Relaxed structures: MoS2

Sheets with different numbers of (0001) layers were taken from layered MoS2, stacked as in the bulk. Each sheet stands free in vacuum, and its atoms and in-plane lattice relaxed.

A sheet of MoS2 (R3m), 4 layers, relaxed in r2SCAN+D3(BJ) (VASP):
12
Lattice="3.1709 0 0 -1.5855 2.7461 0 0 0 34.0862" pbc="T T F"
S 0 1.831 6.237
Mo 0 0 7.792
S 0 1.831 9.345
S 1.585 0.915 12.408
Mo 0 1.831 13.962
S 1.585 0.915 15.514
S 0 0 18.574
Mo 1.585 0.915 20.127
S 0 0 21.68
S 0 1.831 24.74
Mo 0 0 26.294
S 0 1.831 27.849
